Relaxed structures: SnSeTe

Biaxial strain was applied to a sheet of SnSeTe in its plane. Positive strain is tensile. Only the atoms relaxed in the strained cells.

A sheet of SnSeTe, relaxed in rev-vdW-DF2 (Quantum ESPRESSO):
6
Lattice="-3.9498 0 0 1.9749 -3.4206 0 0 0 21.3597" pbc="T T F"
Se 0 -2.28 5.659
Sn 0 0 7.218
Te -1.975 -1.14 9.102
Te 0 -2.28 12.258
Sn 0 0 14.142
Se -1.975 -1.14 15.701

A sheet of SnSeTe, relaxed in LDA (VASP):
6
Lattice="-3.8847 0 0 1.9423 -3.3642 0 0 0 21.3597" pbc="T T F"
Se 0 -2.243 5.776
Sn 0 0 7.327
Te -1.942 -1.121 9.206
Te 0 -2.243 12.154
Sn 0 0 14.032
Se -1.942 -1.121 15.584

A sheet of SnSeTe, +1% biaxial strain in its plane, relaxed in r2SCAN+rVV10 (VASP):
6
Lattice="-3.9978 0 0 1.9989 -3.4622 0 0 0 21.3597" pbc="T T F"
Se 0 -2.308 5.7
Sn 0 0 7.235
Te -1.999 -1.154 9.012
Te 0 -2.308 12.348
Sn 0 0 14.125
Se -1.999 -1.154 15.66

A sheet of SnSeTe, +1% biaxial strain in its plane, relaxed in rev-vdW-DF2 (Quantum ESPRESSO):
6
Lattice="-3.9888 0 0 1.9944 -3.4544 0 0 0 21.3597" pbc="T T F"
Se 0 -2.303 5.715
Sn 0 0 7.264
Te -1.994 -1.151 9.129
Te 0 -2.303 12.231
Sn 0 0 14.095
Se -1.994 -1.151 15.644

A sheet of SnSeTe, +1% biaxial strain in its plane, relaxed in LDA (VASP):
6
Lattice="-3.9069 0 0 1.9534 -3.3835 0 0 0 21.3597" pbc="T T F"
Se 0 -2.256 5.814
Sn 0 0 7.359
Te -1.953 -1.128 9.229
Te 0 -2.256 12.131
Sn 0 0 14.001
Se -1.953 -1.128 15.546

A sheet of SnSeTe, +2% biaxial strain in its plane, relaxed in r2SCAN+rVV10 (VASP):
6
Lattice="-4.0374 0 0 2.0187 -3.4965 0 0 0 21.3597" pbc="T T F"
Se 0 -2.331 5.757
Sn 0 0 7.28
Te -2.019 -1.166 9.043
Te 0 -2.331 12.317
Sn 0 0 14.08
Se -2.019 -1.166 15.603

A sheet of SnSeTe, +2% biaxial strain in its plane, relaxed in rev-vdW-DF2 (Quantum ESPRESSO):
6
Lattice="-4.0283 0 0 2.0142 -3.4886 0 0 0 21.3597" pbc="T T F"
Se 0 -2.326 5.758
Sn 0 0 7.296
Te -2.014 -1.163 9.141
Te 0 -2.326 12.218
Sn 0 0 14.064
Se -2.014 -1.163 15.602

A sheet of SnSeTe, +2% biaxial strain in its plane, relaxed in LDA (VASP):
6
Lattice="-3.9456 0 0 1.9728 -3.417 0 0 0 21.3597" pbc="T T F"
Se 0 -2.278 5.86
Sn 0 0 7.393
Te -1.973 -1.139 9.246
Te 0 -2.278 12.113
Sn 0 0 13.967
Se -1.973 -1.139 15.5

A sheet of SnSeTe, +3% biaxial strain in its plane, relaxed in r2SCAN+rVV10 (VASP):
6
Lattice="-4.077 0 0 2.0385 -3.5308 0 0 0 21.3597" pbc="T T F"
Se 0 -2.354 5.799
Sn 0 0 7.31
Te -2.039 -1.177 9.061
Te 0 -2.354 12.299
Sn 0 0 14.05
Se -2.039 -1.177 15.561

A sheet of SnSeTe, +3% biaxial strain in its plane, relaxed in rev-vdW-DF2 (Quantum ESPRESSO):
6
Lattice="-4.0678 0 0 2.0339 -3.5228 0 0 0 21.3597" pbc="T T F"
Se 0 -2.349 5.83
Sn 0 0 7.359
Te -2.034 -1.174 9.164
Te 0 -2.349 12.196
Sn 0 0 14
Se -2.034 -1.174 15.53

A sheet of SnSeTe, +3% biaxial strain in its plane, relaxed in LDA (VASP):
6
Lattice="-3.9842 0 0 1.9921 -3.4505 0 0 0 21.3597" pbc="T T F"
Se 0 -2.3 5.917
Sn 0 0 7.438
Te -1.992 -1.15 9.275
Te 0 -2.3 12.085
Sn 0 0 13.922
Se -1.992 -1.15 15.442
